La2RuCu3 (R-3m)

This crystal was derived from La2RuZn3 (R-3m) by replacing Zn by Cu.

How was it computed?
The geometry is from r2SCAN (our DFT code, 500 eV cutoff) under symmetry constraints. Values from PBEsol (our DFT code) follow a separate relaxation.

Computing times, on virtual CPUs of a shared AMD EPYC server
Method | k-points | One run
r2SCAN (our DFT code) | 8×8×8 | 40 s on 1 CPU
PBEsol (our DFT code) | 8×8×8 | 33 s on 1 CPU
SCAN+rVV10 (VASP) | 8×8×8 | not given
SCAN (GPAW) | 8×8×8 | not given
HSE06 (our DFT code) | 7×7×7 | 38 s on 6 CPUs
One run is the wall time to compute the 6-atom cell from scratch, at fixed geometry with those k-points, plus any analysis of its bands, orbitals and charges, which differs between methods.

The plasma energy is the unscreened one, from the bands' slopes on the Fermi surface, which was sampled on a fine grid of its own, and not on the k-mesh. It is not the plasmon's energy, which is shifted by transitions between bands. Among metals that have been measured, Drude fits to optical data mostly come within 10% of such values for simple and noble metals. They are up to about 40% lower for transition metals and their compounds, and lower still for strongly correlated ones. The mean over directions is a root mean square. The resistivity is only the part that phonons cause in a perfect, ordered crystal, by the Boltzmann equation with harmonic phonons and no thermal expansion. In tests, half of 74 compounds measured 1.1 to 2 times r2SCAN's value, or 1.2 to 2.1 times PBEsol's, in part from their defects. A quarter measured more, carbides often several times as much, and a few about a third less than was computed. With a mean free path under about 3 nm a real metal's resistivity begins to saturate. That is left out, and may be why PBEsol puts titanium's and vanadium's about 25% high. Vanadium's is 60% high in r2SCAN, which makes its coupling too strong. The mean over directions is the inverse of the mean conductivity, and is near a polycrystal's value.

What does the calculation predict?
Formation energy (eV/atom): r2SCAN gives −0.157, PBEsol gives −0.156
Volume per atom (Å³): r2SCAN gives 18.01, PBEsol gives 17.39
Resistivity from phonons at 300 K (mean over directions), in μΩ cm: r2SCAN gives 104.4, PBEsol gives 83.9
Drude plasma energy (mean over directions), in eV: r2SCAN gives 3.60, PBEsol gives 3.68

It has no band gap in r2SCAN. It has none in HSE06 either. LDA in the program GPAW has no result, as it didn't converge within the allowed steps.

What is known of its stability?
At 0 K, r2SCAN finds no imaginary vibration in a supercell of 48 atoms.

Where are the atoms?
The crystal is trigonal (R-3m). Its primitive cell in extended XYZ format, in Å:
6
Lattice="2.5901 1.4954 4.65 -2.5901 1.4954 4.65 0 -2.9908 4.65" pbc="T T T"
Cu 0 -1.495 2.325
Cu 1.295 0.748 2.325
Cu -1.295 0.748 2.325
Ru 0 0 0
La 0 0 5.183
La 0 0 8.767